Relaxed structures: K2TeBr4I2

Biaxial strain was applied to K2TeBr4I2 in the (010) plane. Positive strain is tensile. Indices refer to the conventional cell of the ordered crystal (C2/m). The atoms and the rest of the lattice relaxed, so that the only stress is the imposed one.

K2TeBr4I2 (C2/m), relaxed in HSE06 (VASP):
{"group": "C2/m", "cell": {"a": 13.671, "b": 7.79, "c": 8.025, "beta": 124.03}, "sites": [["Br", "8j", 0.0486, 0.244, 0.816], ["I", "4i", 0.249, 0, 0.3368], ["K", "4i", 0.25, 0.5, 0.2103], ["Te", "2a", 0, 0, 0]]}

K2TeBr4I2 (C2/m), relaxed in PBEsol (VASP):
{"group": "C2/m", "cell": {"a": 13.296, "b": 7.591, "c": 7.844, "beta": 124.75}, "sites": [["Br", "8j", 0.0454, 0.2505, 0.805], ["I", "4i", 0.2396, 0.5, 0.6575], ["K", "4i", 0.2485, 0, 0.7833], ["Te", "2a", 0, 0, 0]]}

K2TeBr4I2 (C2/m), -1% biaxial strain in the (010) plane, relaxed in HSE06 (VASP):
{"group": "C2/m", "cell": {"a": 13.533, "b": 7.845, "c": 7.952, "beta": 123.95}, "sites": [["Br", "8j", 0.0477, 0.2428, 0.813], ["I", "4i", 0.2486, 0.5, 0.6631], ["K", "4i", 0.2485, 0.5, 0.2092], ["Te", "2a", 0, 0, 0]]}

K2TeBr4I2 (C2/m), -1% biaxial strain in the (010) plane, relaxed in PBEsol (VASP):
{"group": "C2/m", "cell": {"a": 13.161, "b": 7.652, "c": 7.766, "beta": 124.75}, "sites": [["Br", "8j", 0.0448, 0.2492, 0.8024], ["I", "4i", 0.237, 0.5, 0.6561], ["K", "4i", 0.2499, 0.5, 0.2152], ["Te", "2a", 0, 0, 0]]}

K2TeBr4I2 (C2/m), -1% biaxial strain in the (010) plane, relaxed in r2SCAN (VASP):
{"group": "C2/m", "cell": {"a": 13.421, "b": 7.764, "c": 7.859, "beta": 124.51}, "sites": [["Br", "8j", 0.0459, 0.2466, 0.8061], ["I", "4i", 0.2418, 0.5, 0.6573], ["K", "4i", 0.2498, 0.5, 0.2112], ["Te", "2a", 0, 0, 0]]}

K2TeBr4I2 (C2/m), -2% biaxial strain in the (010) plane, relaxed in HSE06 (VASP):
{"group": "C2/m", "cell": {"a": 13.396, "b": 7.917, "c": 7.872, "beta": 123.95}, "sites": [["Br", "8j", 0.0471, 0.2411, 0.8102], ["I", "4i", 0.2458, 0.5, 0.6616], ["K", "4i", 0.2462, 0.5, 0.2066], ["Te", "2a", 0, 0, 0]]}

K2TeBr4I2 (C2/m), -2% biaxial strain in the (010) plane, relaxed in PBEsol (VASP):
{"group": "C2/m", "cell": {"a": 13.028, "b": 7.736, "c": 7.687, "beta": 124.75}, "sites": [["Br", "8j", 0.0444, 0.2471, 0.8], ["I", "4i", 0.2344, 0.5, 0.6546], ["K", "4i", 0.2479, 0.5, 0.2125], ["Te", "2a", 0, 0, 0]]}

K2TeBr4I2 (C2/m), -2% biaxial strain in the (010) plane, relaxed in r2SCAN (VASP):
{"group": "C2/m", "cell": {"a": 13.286, "b": 7.842, "c": 7.78, "beta": 124.51}, "sites": [["Br", "8j", 0.0454, 0.2448, 0.8036], ["I", "4i", 0.2393, 0.5, 0.6558], ["K", "4i", 0.2478, 0.5, 0.2086], ["Te", "2a", 0, 0, 0]]}

K2TeBr4I2 (C2/m), -3% biaxial strain in the (010) plane, relaxed in HSE06 (VASP):
{"group": "C2/m", "cell": {"a": 13.259, "b": 8.008, "c": 7.791, "beta": 123.95}, "sites": [["Br", "8j", 0.0464, 0.2389, 0.8074], ["I", "4i", 0.2431, 0.5, 0.6602], ["K", "4i", 0.2441, 0.5, 0.2035], ["Te", "2a", 0, 0, 0]]}

K2TeBr4I2 (C2/m), -3% biaxial strain in the (010) plane, relaxed in PBEsol (VASP):
{"group": "C2/m", "cell": {"a": 12.895, "b": 7.838, "c": 7.609, "beta": 124.75}, "sites": [["Br", "8j", 0.044, 0.2445, 0.7977], ["I", "4i", 0.2318, 0.5, 0.6531], ["K", "4i", 0.2456, 0.5, 0.2091], ["Te", "2a", 0, 0, 0]]}

K2TeBr4I2 (C2/m), -3% biaxial strain in the (010) plane, relaxed in r2SCAN (VASP):
{"group": "C2/m", "cell": {"a": 13.15, "b": 7.94, "c": 7.701, "beta": 124.51}, "sites": [["Br", "8j", 0.045, 0.2424, 0.8012], ["I", "4i", 0.2367, 0.5, 0.6542], ["K", "4i", 0.2454, 0.5, 0.2049], ["Te", "2a", 0, 0, 0]]}

K2TeBr4I2 (C2/m), -3% biaxial strain in the (010) plane, other dimensions held, relaxed in HSE06 (VASP):
{"group": "C2/m", "cell": {"a": 13.259, "b": 7.789, "c": 7.791, "beta": 123.95}, "sites": [["Br", "8j", 0.045, 0.2444, 0.8051], ["I", "4i", 0.2432, 0.5, 0.662], ["K", "4i", 0.2468, 0.5, 0.2097], ["Te", "2a", 0, 0, 0]]}

K2TeBr4I2 (C2/m), -3% biaxial strain in the (010) plane, other dimensions held, relaxed in PBEsol (VASP):
{"group": "C2/m", "cell": {"a": 12.895, "b": 7.592, "c": 7.609, "beta": 124.75}, "sites": [["Br", "8j", 0.0438, 0.2507, 0.7968], ["I", "4i", 0.2325, 0.5, 0.6528], ["K", "4i", 0.2488, 0.5, 0.2157], ["Te", "2a", 0, 0, 0]]}

K2TeBr4I2 (C2/m), -3% biaxial strain in the (010) plane, other dimensions held, relaxed in r2SCAN (VASP):
{"group": "C2/m", "cell": {"a": 13.15, "b": 7.704, "c": 7.701, "beta": 124.51}, "sites": [["Br", "8j", 0.0443, 0.2481, 0.7999], ["I", "4i", 0.2373, 0.5, 0.6548], ["K", "4i", 0.2486, 0.5, 0.2116], ["Te", "2a", 0, 0, 0]]}
